Relaxed structures: AuSbSn2O6

In AuSbSn2O6, every Sb atom was replaced by P, As or Bi. Each began in the structure of AuSbSn2O6, and the atoms and the lattice relaxed within its symmetry.

AuAsSn2O6 (Pmm2), held on the lattice of AuSbSn2O6, relaxed in PBE (VASP):
{"group": "Pmm2", "cell": {"a": 4.006, "b": 8.498, "c": 4.102}, "sites": [["As", "1b", 0, 0.5, 0.7515], ["Au", "1a", 0, 0, 0.9387], ["O", "1c", 0.5, 0, 0.4987], ["O", "1d", 0.5, 0.5, 0.5852], ["O", "2g", 0, 0.3213, 0.4806], ["O", "2h", 0.5, 0.2242, 0.9751], ["Sn", "2h", 0.5, 0.2382, 0.467]]}
